Relaxed structures: BiTaO4

A uniaxial stress strained BiTaO4 along [100]. Positive strain is tensile. The atoms and the rest of the lattice relaxed, so that the only stress is the imposed one.

BiTaO4 (Cmc21), -0.75% uniaxial strain along [100], relaxed in PBE (VASP):
{"group": "Cmc2_1", "cell": {"a": 3.914, "b": 15.564, "c": 5.72}, "sites": [["Bi", "4a", 0, 0.1962, 0.1872], ["O", "4a", 0, 0.0936, 0.74], ["O", "4a", 0, 0.3073, 0.4479], ["O", "4a", 0, 0.3206, 0.9768], ["O", "4a", 0, 0.4905, 0.4996], ["Ta", "4a", 0, 0.4174, 0.215]]}

BiTaO4 (Cmc21), +0.75% uniaxial strain along [100], relaxed in PBE (VASP):
{"group": "Cmc2_1", "cell": {"a": 3.974, "b": 15.472, "c": 5.681}, "sites": [["Bi", "4a", 0, 0.1953, 0.1887], ["O", "4a", 0, 0.0932, 0.7348], ["O", "4a", 0, 0.307, 0.4489], ["O", "4a", 0, 0.3198, 0.9746], ["O", "4a", 0, 0.4891, 0.5033], ["Ta", "4a", 0, 0.4167, 0.2163]]}

BiTaO4 (Cmc21), +1.5% uniaxial strain along [100], relaxed in PBE (VASP):
{"group": "Cmc2_1", "cell": {"a": 4.003, "b": 15.427, "c": 5.664}, "sites": [["Bi", "4a", 0, 0.1948, 0.1877], ["O", "4a", 0, 0.0931, 0.7341], ["O", "4a", 0, 0.3066, 0.4494], ["O", "4a", 0, 0.3197, 0.9737], ["O", "4a", 0, 0.4885, 0.5051], ["Ta", "4a", 0, 0.4163, 0.2167]]}

BiTaO4 (Cmc21), +1.5% uniaxial strain along [100], other dimensions held, relaxed in PBE (VASP):
{"group": "Cmc2_1", "cell": {"a": 4.003, "b": 15.517, "c": 5.699}, "sites": [["Bi", "4a", 0, 0.1961, 0.1883], ["O", "4a", 0, 0.0929, 0.7358], ["O", "4a", 0, 0.3078, 0.4508], ["O", "4a", 0, 0.3191, 0.9771], ["O", "4a", 0, 0.4915, 0.4976], ["Ta", "4a", 0, 0.4166, 0.217]]}
